Cubic KSrWNbO6 from first principles

KSrWNbO6 was built from KCaWNbO6 (F-43m) by replacing Ca by Sr.

Structure relaxed by r2SCAN in the program VASP. Relaxed separately: PBE (VASP) and the machine-learned potential PET-OMat-S.

Computing times, on virtual CPUs of a shared server
Method | k-points | One run
r2SCAN (VASP) | 7×7×7 | 4.6 min on 2 CPUs
PBE (VASP) | 7×7×7 | 1.7 min on 1 CPU
PET-OMat-S | n/a | under 1 s on 1 CPU
One run is the wall time to compute the 10-atom cell from scratch, at fixed geometry with those k-points, plus any analysis of its bands, orbitals and charges, which differs between methods.

The density of states is a broadened average over interpolated bands, and can be 20% or more from the value at the Fermi level itself.

data_KSrWNbO6
_symmetry_space_group_name_H-M 'F-43m'
_symmetry_Int_Tables_number 216
_cell_length_a 7.977
_cell_length_b 7.977
_cell_length_c 7.977
_cell_angle_alpha 90
_cell_angle_beta 90
_cell_angle_gamma 90
loop_
_atom_site_label
_atom_site_fract_x
_atom_site_fract_y
_atom_site_fract_z
O1 0 0 0.253
K1 0.25 0.25 0.75
Sr1 0.25 0.25 0.25
Nb1 0 0 0
W1 0 0 0.5

Formation energy (eV/atom): r2SCAN gives −2.768, PBE gives −2.520
Volume per atom (Å³): r2SCAN gives 12.69, PBE gives 12.95, PET-OMat-S gives 13.52
Bulk modulus (GPa): PET-OMat-S gives 168
Density of states at E_F (states/eV per atom): r2SCAN gives 0.24, PBE gives 0.24

It has no band gap in r2SCAN, and the states at the Fermi level are mainly W d and Nb d.

At 0 K, PET-OMat-S finds it unstable, with imaginary vibration in a supercell of 80 atoms (down to 179i cm⁻¹).